AuNiAl4 (Cccm)

This crystal was modelled from AuCuAl4 (Cccm; itself made from Al2Cu by substitution) by replacing Cu by Ni.

Method
We optimised the atoms and lattice with plane-wave PBEsol in VASP, keeping the symmetry. For comparison we relaxed it with the machine-learned potential PET-OMat-S.

Computing times, on virtual CPUs of a shared server
Method | k-points | One run
PBEsol (VASP) | 8×8×4 | 3.3 min on 2 CPUs
PET-OMat-S | n/a | under 1 s on 1 CPU
One run is the wall time to compute the 12-atom cell from scratch, at fixed geometry with those k-points, plus any analysis of its bands, orbitals and charges, which differs between methods.

The density of states is a broadened average over interpolated bands, and can be 20% or more from the value at the Fermi level itself. The properties listed below are for a state with no moment on Ni. A review of the runs doubts the density of states, as the average over energy may be far from the value at the Fermi level itself, and can even change the other way.

Structure
The crystal is orthorhombic (Cccm). Its primitive cell in POSCAR format:
AuNiAl4
1.0
2.508 -4.3233 0
2.508 4.3233 0
0 0 8.4792
Al Ni Au
8 2 2
Direct
0.6177 0.8108 0.5
0 0.5 0.341
0 0.5 0.659
0.3823 0.1892 0.5
0.1892 0.3823 0
0.5 0 0.841
0.5 0 0.159
0.8108 0.6177 0
0.5 0.5 0.75
0.5 0.5 0.25
0 0 0.75
0 0 0.25

Properties
Property | PBEsol | PET-OMat-S
Formation energy (eV/atom) | −0.369 | −0.339
Volume per atom (Å³) | 15.32 | 15.79
Bulk modulus (GPa) | n/a | 108
Density of states within 0.4 eV of E_F (states/eV per atom) | 0.39 | n/a

It has no band gap in PBEsol.

Stability
At 0 K, PET-OMat-S finds no imaginary vibration in a supercell of 48 atoms.